Relaxed structures: MgZnSe2

Films of MgZnSe2 with (10-10) faces were cut to different thicknesses. Each has the bulk's composition, and bare surfaces. Indices refer to the conventional cell of the ordered crystal (R-3m). On the cubic axes of the simpler crystal in which Mg and Zn aren't told apart, (10-10) is of the type {211}. The in-plane lattice was held at the bulk's, and all atoms relaxed.

The (10-10) surface of MgZnSe2 (R-3m), 4.4 Å film, relaxed in r2SCAN:
16
Lattice="3.8186 0 0 0 18.6965 0 0 0 16.2856" pbc="T T F"
Se 1.909 3.466 6.223
Se 0 15.87 6.371
Se 0 7.274 6.666
Zn 1.909 5.753 7.038
Mg 1.909 14.695 7.403
Zn 1.909 1.355 7.523
Se 1.909 11.525 7.475
Mg 0 3.515 8.078
Mg 1.909 8.949 8.207
Se 0 0.939 8.811
Zn 0 11.11 8.762
Mg 0 16.466 8.883
Zn 0 6.712 9.248
Se 1.909 5.19 9.619
Se 1.909 15.291 9.914
Se 0 8.998 10.062

The (10-10) surface of MgZnSe2 (R-3m), 4.4 Å film, relaxed in PBEsol:
16
Lattice="3.7936 0 0 0 18.5899 0 0 0 16.2856" pbc="T T F"
Se 1.897 3.549 6.088
Se 0 15.479 6.34
Se 0 7.307 6.701
Zn 1.897 5.772 7.053
Zn 1.897 1.473 7.383
Mg 1.897 14.456 7.59
Se 1.897 11.465 7.652
Mg 0 3.566 7.979
Mg 1.897 8.827 8.306
Se 0 0.928 8.633
Mg 0 16.527 8.695
Zn 0 10.92 8.902
Zn 0 6.621 9.232
Se 1.897 5.087 9.584
Se 1.897 15.504 9.945
Se 0 8.844 10.198

The (10-10) surface of MgZnSe2 (R-3m), 5.5 Å film, relaxed in r2SCAN:
20
Lattice="3.8186 0 0 0 18.6965 0 0 0 17.3807" pbc="T T F"
Zn 1.909 7.055 6.466
Se 1.909 1.065 6.683
Se 0 8.516 6.691
Se 1.909 4.792 6.956
Se 0 15.825 7.339
Se 1.909 11.701 7.434
Mg 0 2.548 7.492
Mg 1.909 14.341 7.66
Zn 0 6.417 8.461
Zn 1.909 0 8.69
Mg 1.909 9.348 8.69
Zn 0 12.28 8.92
Mg 1.909 4.356 9.721
Se 1.909 6.995 9.947
Mg 0 16.149 9.889
Se 0 2.871 10.042
Se 1.909 13.904 10.425
Se 0 10.18 10.69
Se 1.909 17.632 10.698
Zn 1.909 11.642 10.915

The (10-10) surface of MgZnSe2 (R-3m), 5.5 Å film, relaxed in PBEsol:
20
Lattice="3.7936 0 0 0 18.5899 0 0 0 17.3807" pbc="T T F"
Zn 1.897 7.033 6.574
Se 1.897 1.046 6.67
Se 0 8.512 6.696
Se 1.897 4.746 6.988
Se 0 15.806 7.299
Se 1.897 11.644 7.426
Mg 0 2.517 7.53
Mg 1.897 14.293 7.651
Zn 0 6.336 8.469
Zn 1.897 0 8.69
Mg 1.897 9.295 8.69
Zn 0 12.253 8.911
Mg 1.897 4.297 9.729
Mg 0 16.073 9.851
Se 1.897 6.945 9.955
Se 0 2.784 10.082
Se 1.897 13.844 10.393
Se 0 10.078 10.685
Se 1.897 17.544 10.711
Zn 1.897 11.557 10.807

The (10-10) surface of MgZnSe2 (R-3m), 6.6 Å film, relaxed in r2SCAN:
24
Lattice="3.8186 0 0 0 18.6965 0 0 0 18.4759" pbc="T T F"
Se 0 16.844 5.023
Zn 1.909 18.393 5.741
Se 1.909 1.917 6.143
Mg 1.909 15.665 6.291
Se 1.909 10.158 6.9
Zn 0 11.548 7.312
Mg 0 2.752 7.702
Se 1.909 13.611 7.788
Se 1.909 4.508 8.29
Se 1.909 17.064 8.584
Mg 0 15.043 9.078
Zn 0 18.406 9.204
Zn 1.909 6.523 9.272
Mg 1.909 9.885 9.398
Se 0 7.865 9.892
Se 0 1.724 10.186
Se 0 11.317 10.688
Mg 1.909 3.48 10.774
Zn 1.909 13.381 11.164
Se 0 14.771 11.575
Mg 0 9.264 12.185
Se 0 4.315 12.333
Zn 0 6.536 12.735
Se 1.909 8.085 13.453

The (10-10) surface of MgZnSe2 (R-3m), 6.6 Å film, relaxed in PBEsol:
24
Lattice="3.7936 0 0 0 18.5899 0 0 0 18.4759" pbc="T T F"
Se 0 16.629 5.15
Zn 1.897 18.128 6.059
Se 1.897 1.803 6.199
Mg 1.897 15.384 6.334
Se 1.897 10.101 6.882
Zn 0 11.375 7.609
Mg 0 2.64 7.762
Se 1.897 13.48 8.019
Se 1.897 4.45 8.169
Se 1.897 17.026 8.57
Mg 0 15.071 9.122
Zn 1.897 6.432 9.215
Zn 0 18.355 9.261
Mg 1.897 9.716 9.354
Se 0 7.76 9.906
Se 0 1.746 10.307
Se 0 11.307 10.457
Mg 1.897 3.557 10.714
Zn 1.897 13.411 10.867
Se 0 14.686 11.594
Mg 0 9.402 12.142
Se 0 4.393 12.277
Zn 0 6.659 12.417
Se 1.897 8.157 13.326

The (10-10) surface of MgZnSe2 (R-3m), 7.7 Å film, relaxed in r2SCAN:
28
Lattice="3.8186 0 0 0 18.6965 0 0 0 19.5711" pbc="T T F"
Se 1.909 2.034 6.15
Se 1.909 11.378 6.286
Se 0 8.086 7.038
Mg 1.909 15.963 7.071
Mg 0 2.993 7.468
Zn 1.909 6.801 7.524
Zn 0 12.289 7.465
Se 0 17.461 7.458
Zn 1.909 0.565 8.01
Mg 1.909 9.855 8.293
Se 1.909 14.07 8.588
Se 1.909 4.775 8.758
Se 0 1.556 9.716
Zn 0 6.232 9.786
Mg 0 15.58 9.786
Se 0 10.909 9.855
Se 1.909 7.689 10.813
Se 1.909 17.091 10.983
Mg 1.909 2.61 11.278
Zn 1.909 11.9 11.561
Zn 1.909 5.664 12.047
Zn 0 0.175 12.106
Mg 0 9.471 12.103
Se 0 13.699 12.113
Se 0 4.378 12.534
Mg 1.909 15.198 12.5
Se 1.909 1.087 13.285
Se 1.909 10.431 13.421

The (10-10) surface of MgZnSe2 (R-3m), 7.7 Å film, relaxed in PBEsol:
28
Lattice="3.7936 0 0 0 18.5899 0 0 0 19.5711" pbc="T T F"
Se 1.897 1.995 6.133
Se 1.897 11.25 6.326
Se 0 8.008 7.05
Mg 1.897 15.838 7.082
Mg 0 2.965 7.453
Zn 0 12.185 7.509
Se 0 17.355 7.527
Zn 1.897 6.76 7.675
Zn 1.897 0.565 8.03
Mg 1.897 9.739 8.344
Se 1.897 13.933 8.593
Se 1.897 4.676 8.84
Se 0 1.516 9.692
Zn 0 6.197 9.786
Mg 0 15.492 9.786
Se 0 10.877 9.879
Se 1.897 7.717 10.731
Se 1.897 17.05 10.979
Mg 1.897 2.654 11.227
Zn 1.897 11.828 11.541
Zn 1.897 5.633 11.896
Se 0 13.628 12.044
Zn 0 0.208 12.063
Mg 0 9.428 12.118
Se 0 4.385 12.521
Mg 1.897 15.145 12.489
Se 1.897 1.143 13.245
Se 1.897 10.398 13.438
